Relaxed structures: HfNb2VC4

Films of HfNb2VC4 with (100) faces were cut to different thicknesses. Each has the bulk's composition, and bare surfaces. Indices refer to the conventional cell of the ordered crystal (I4/mmm). On the tetragonal axes of the simpler crystal in which V and Hf aren't told apart, (100) is of the type {110}. The in-plane lattice was held at the bulk's, and all atoms relaxed.

HfNb2VC4 (I4/mmm), relaxed in r2SCAN:
{"group": "I4/mmm", "cell": {"a": 4.465, "c": 8.855}, "sites": [["C", "4c", 0, 0.5, 0], ["C", "4e", 0, 0, 0.2544], ["Hf", "2a", 0, 0, 0], ["Nb", "4d", 0, 0.5, 0.25], ["V", "2b", 0, 0, 0.5]]}

HfNb2VC4 (I4/mmm), relaxed in PBEsol:
{"group": "I4/mmm", "cell": {"a": 4.433, "c": 8.795}, "sites": [["C", "4c", 0, 0.5, 0], ["C", "4e", 0, 0, 0.2551], ["Hf", "2a", 0, 0, 0], ["Nb", "4d", 0, 0.5, 0.25], ["V", "2b", 0, 0, 0.5]]}

The (100) surface of HfNb2VC4 (I4/mmm), 4.4 Å film, relaxed in r2SCAN:
16
Lattice="4.465 0 0 0 8.8557 0 0 0 15.2164" pbc="T T F"
Hf 2.233 4.428 6.383
C 2.233 2.134 6.477
C 0 4.428 6.474
C 2.233 6.721 6.477
C 0 0 6.622
Nb 0 2.125 6.618
Nb 0 6.73 6.618
V 2.233 0 6.777
V 0 4.428 8.44
Nb 2.233 2.303 8.599
C 2.233 4.428 8.594
Nb 2.233 6.553 8.599
C 2.233 0 8.743
C 0 2.294 8.74
C 0 6.562 8.74
Hf 0 0 8.834

The (100) surface of HfNb2VC4 (I4/mmm), 4.4 Å film, relaxed in PBEsol:
16
Lattice="4.4328 0 0 0 8.7947 0 0 0 15.2164" pbc="T T F"
Hf 2.216 4.397 6.4
C 2.216 2.117 6.478
C 0 4.397 6.471
C 2.216 6.677 6.478
C 0 0 6.612
Nb 0 2.119 6.62
Nb 0 6.675 6.62
V 2.216 0 6.772
V 0 4.397 8.444
Nb 2.216 2.278 8.597
C 2.216 4.397 8.604
Nb 2.216 6.517 8.597
C 2.216 0 8.745
C 0 2.28 8.739
C 0 6.515 8.739
Hf 0 0 8.816

The (100) surface of HfNb2VC4 (I4/mmm), 6.6 Å film, relaxed in r2SCAN:
24
Lattice="4.465 0 0 0 8.8557 0 0 0 17.4328" pbc="T T F"
C 0 0 6.466
C 2.233 2.138 6.453
C 0 4.428 6.483
Hf 2.233 4.428 6.514
C 2.233 6.718 6.453
Nb 0 2.177 6.63
Nb 0 6.679 6.63
V 2.233 0 6.739
Hf 0 0 8.716
C 2.233 0 8.716
C 0 2.26 8.716
Nb 2.233 2.281 8.716
V 0 4.428 8.716
C 2.233 4.428 8.716
C 0 6.596 8.716
Nb 2.233 6.575 8.716
V 2.233 0 10.694
Nb 0 2.177 10.802
Nb 0 6.679 10.802
C 0 4.428 10.95
Hf 2.233 4.428 10.919
C 0 0 10.967
C 2.233 2.138 10.98
C 2.233 6.718 10.98

The (100) surface of HfNb2VC4 (I4/mmm), 6.6 Å film, relaxed in PBEsol:
24
Lattice="4.4328 0 0 0 8.7947 0 0 0 17.4328" pbc="T T F"
C 0 0 6.47
C 2.216 2.122 6.463
C 0 4.397 6.497
Hf 2.216 4.397 6.533
C 2.216 6.673 6.463
Nb 0 2.162 6.642
Nb 0 6.632 6.642
V 2.216 0 6.745
Hf 0 0 8.716
C 2.216 0 8.716
C 0 2.25 8.716
Nb 2.216 2.254 8.716
V 0 4.397 8.716
C 2.216 4.397 8.716
C 0 6.544 8.716
Nb 2.216 6.54 8.716
V 2.216 0 10.688
Nb 0 2.162 10.791
Nb 0 6.632 10.791
C 0 4.397 10.936
Hf 2.216 4.397 10.9
C 0 0 10.962
C 2.216 2.122 10.969
C 2.216 6.673 10.969

The (100) surface of HfNb2VC4 (I4/mmm), 8.9 Å film, relaxed in r2SCAN:
32
Lattice="4.465 0 0 0 8.8557 0 0 0 19.6492" pbc="T T F"
C 0 4.428 6.418
C 0 0 6.49
C 2.233 2.13 6.471
Hf 2.233 4.428 6.48
C 2.233 6.725 6.471
Nb 0 2.172 6.61
Nb 0 6.683 6.61
V 2.233 0 6.758
C 2.233 4.428 8.637
C 2.233 0 8.705
C 0 2.255 8.657
C 0 6.601 8.657
Hf 0 0 8.78
Nb 2.233 2.262 8.759
V 0 4.428 8.796
Nb 2.233 6.594 8.759
V 2.233 0 10.853
Nb 0 2.166 10.89
C 0 4.428 10.944
Hf 2.233 4.428 10.869
Nb 0 6.689 10.89
C 0 0 11.012
C 2.233 2.173 10.993
C 2.233 6.682 10.993
V 0 4.428 12.891
Nb 2.233 2.256 13.039
Nb 2.233 6.6 13.039
Hf 0 0 13.169
C 2.233 0 13.231
C 0 2.297 13.178
C 2.233 4.428 13.159
C 0 6.558 13.178

The (100) surface of HfNb2VC4 (I4/mmm), 8.9 Å film, relaxed in PBEsol:
32
Lattice="4.4328 0 0 0 8.7947 0 0 0 19.6492" pbc="T T F"
C 0 0 6.502
C 2.216 2.115 6.484
C 0 4.397 6.454
Hf 2.216 4.397 6.504
C 2.216 6.679 6.484
Nb 0 2.157 6.631
Nb 0 6.638 6.631
V 2.216 0 6.77
C 2.216 4.397 8.646
C 2.216 0 8.72
C 0 2.243 8.672
C 0 6.552 8.672
Hf 0 0 8.785
Nb 2.216 2.239 8.765
V 0 4.397 8.791
Nb 2.216 6.556 8.765
V 2.216 0 10.859
Nb 0 2.158 10.884
C 0 4.397 10.93
Hf 2.216 4.397 10.864
Nb 0 6.636 10.884
C 0 0 11.003
C 2.216 2.154 10.977
C 2.216 6.64 10.977
V 0 4.397 12.879
Nb 2.216 2.24 13.019
Nb 2.216 6.554 13.019
Hf 0 0 13.145
C 2.216 4.397 13.147
C 2.216 0 13.195
C 0 2.282 13.165
C 0 6.513 13.165

The (100) surface of HfNb2VC4 (I4/mmm), 11.1 Å film, relaxed in r2SCAN:
40
Lattice="4.465 0 0 0 8.8557 0 0 0 21.8657" pbc="T T F"
C 0 4.428 6.344
C 0 0 6.475
C 2.233 2.129 6.459
Hf 2.233 4.428 6.471
C 2.233 6.727 6.459
Nb 0 2.184 6.598
Nb 0 6.672 6.598
V 2.233 0 6.73
C 2.233 0 8.694
C 0 2.266 8.677
Nb 2.233 2.274 8.715
C 2.233 4.428 8.652
C 0 6.59 8.677
Nb 2.233 6.582 8.715
Hf 0 0 8.766
V 0 4.428 8.863
C 0 0 10.933
V 2.233 0 10.933
Nb 0 2.187 10.933
C 2.233 2.175 10.933
C 0 4.428 10.933
Hf 2.233 4.428 10.933
Nb 0 6.669 10.933
C 2.233 6.681 10.933
V 0 4.428 13.003
Hf 0 0 13.1
C 2.233 0 13.172
C 0 2.266 13.189
Nb 2.233 2.274 13.151
C 2.233 4.428 13.213
C 0 6.59 13.189
Nb 2.233 6.582 13.151
V 2.233 0 15.135
Nb 0 2.184 15.267
Nb 0 6.672 15.267
C 0 0 15.391
C 2.233 2.129 15.407
Hf 2.233 4.428 15.394
C 2.233 6.727 15.407
C 0 4.428 15.522

The (100) surface of HfNb2VC4 (I4/mmm), 11.1 Å film, relaxed in PBEsol:
40
Lattice="4.4328 0 0 0 8.7947 0 0 0 21.8657" pbc="T T F"
C 0 4.397 6.437
C 0 0 6.497
C 2.216 2.114 6.476
Hf 2.216 4.397 6.511
C 2.216 6.681 6.476
Nb 0 2.166 6.633
Nb 0 6.629 6.633
V 2.216 0 6.75
C 2.216 0 8.722
Nb 2.216 2.245 8.734
C 0 2.251 8.701
C 2.216 4.397 8.672
C 0 6.544 8.701
Nb 2.216 6.55 8.734
Hf 0 0 8.773
V 0 4.397 8.808
C 0 0 10.933
V 2.216 0 10.933
Nb 0 2.19 10.933
C 2.216 2.157 10.933
C 0 4.397 10.933
Hf 2.216 4.397 10.933
Nb 0 6.605 10.933
C 2.216 6.638 10.933
Hf 0 0 13.092
C 2.216 0 13.144
Nb 2.216 2.245 13.132
V 0 4.397 13.058
Nb 2.216 6.55 13.132
C 0 2.251 13.164
C 2.216 4.397 13.194
C 0 6.544 13.164
V 2.216 0 15.116
Nb 0 2.166 15.233
Nb 0 6.629 15.233
C 0 0 15.369
C 2.216 2.114 15.389
C 0 4.397 15.428
Hf 2.216 4.397 15.355
C 2.216 6.681 15.389
